Computed properties of Ca8Y (I4/mmm)

The starting structure is a calculated one from the Alexandria database (agm003266900).

Structure relaxed by r2SCAN in our DFT code. Also run on that structure: the hybrid HSE06 (our DFT code). Relaxed separately: PBEsol (our DFT code) and the machine-learned potential SevenNet-0.

Computing times, on virtual CPUs of a shared AMD EPYC server
Method | k-points | One run
r2SCAN (our DFT code) | 6×6×6 | 78 s on 1 CPU
r2SCAN (VASP) | 6×6×6 | not given
PBEsol (our DFT code) | 6×6×6 | 56 s on 1 CPU
r2SCAN+SOC (our DFT code) | 6×6×6 | 1.7 min on 2 CPUs
HSE06 (our DFT code) | 6×6×6 | 49 s on 12 CPUs
SevenNet-0 | n/a | under 1 s on 1 CPU
One run is the wall time to compute the 9-atom cell from scratch, at fixed geometry with those k-points, plus any analysis of its bands, orbitals and charges, which differs between methods.

HSE06 tends to make a metal's bands too wide and its moments too large, so a GGA is often nearer to measurement. The density of states is a broadened average over interpolated bands, and can be 20% or more from the value at the Fermi level itself.

The crystal is tetragonal, I4/mmm (No. 139), with a = 11.666 Å, c = 5.530 Å. Its sites are Ca 8h (0.3362, 0.3362, 0), 8i (0, 0.3297, 0); Y 2a (0, 0, 0).

Property | r2SCAN | HSE06 | PBEsol | SevenNet-0
Formation energy (eV/atom) | 0.050 | n/a | 0.056 | 0.045
Volume per atom (Å³) | 41.81 | n/a | 39.33 | 40.63
Bulk modulus (GPa) | n/a | n/a | 20 | 18
Density of states at E_F (states/eV per atom) | 1.20 | 0.88 | 1.53 | n/a
Shear modulus (GPa) | n/a | n/a | 9 | 7
Debye temperature from elasticity (K) | n/a | n/a | 207 | 193
Highest phonon at Γ (cm⁻¹) | n/a | n/a | 155 | 141

It has no band gap in r2SCAN. It has none in HSE06 either.

At 0 K, PBEsol finds no imaginary vibration at the zone centre. In r2SCAN it is unstable against its elements.